HoEuNi8B2 (P6/mmm)

The starting structure is that of HoNi4B (P6/mmm), with the Ho on one of its sites replaced by Eu.

VASP relaxed the atoms and the lattice in PBE+U, with PBE PAW potentials (B, Ni_pv, Eu, Ho_3), a 520 eV cutoff, Gaussian smearing of 0.1 eV, U = 6 eV on Eu f and 6×6×4 k-points along the computed cell's own vectors. The spins are collinear and spin–orbit coupling is left out, so no moment has an orbital part. An atom's moment is the part within a sphere round it, so the atoms' moments needn't add up to the cell's.

Computing times, on virtual CPUs of a shared Intel Xeon server
Method | k-points | Work | Runs | Total CPU time
PBE+U (VASP) | 6×6×4 | 1 cell of 12 atoms, relaxed | 6 | 89 h
A total includes any relaxation, mostly from another method's geometry, and further runs for band edges, spin states, other properties or references, whose cells and meshes can differ.

The 4f electrons of Ho are frozen in the core, as in Ho³⁺, so no computed moment includes theirs. By Hund's rules the free ion has 10 μB, from spin and orbit together, and a crystal's field can lower that. The PBE+U formation energy is against the pure elements, each relaxed by the same method, and has no fitted corrections. In a test on known compounds, such values lay typically 0.05 eV per atom from measured enthalpies, and over 0.18 in one case of ten. It doesn't show whether the crystal is stable against other compounds.

The crystal is hexagonal, P6/mmm (No. 191), with a = 5.024 Å, c = 6.898 Å. These and the sites are of the conventional cell, and the computed one has 12 atoms.

Element | Site | Position | Spin moment in PBE+U, without the 4f electrons of Ho (μB)
B | 2c | 1/3, 2/3, 0 | −0.01
Ni | 6i | 0, 1/2, 0.2083 | −0.01
Ni | 2d | 1/3, 2/3, 1/2 | 0.00
Eu | 1a | 0, 0, 0 | 6.64
Ho | 1b | 0, 0, 1/2 | 0.04

Net spin moment of the 12-atom cell, without the 4f electrons of Ho: PBE+U gives 7.00 μB
Formation energy: PBE+U gives −0.356 eV/atom
Volume: PBE+U gives 12.57 Å³ per atom

In PBE+U the state given has parallel spins, and no gap or one of under 0.1 eV. Its spins started with sizes of 1.5 μB on Ni and 7 μB on Eu. The crystal was first relaxed from a start with the spin of Eu opposed to those of the 3d metals, and one other pattern of signs was then tried at that geometry. That ended with much the same moments as the first. An order that wasn't tried may lie lower. The relaxation kept the symmetry of the atoms and their starting spins. Any distortions of under 0.02 Å were then averaged out.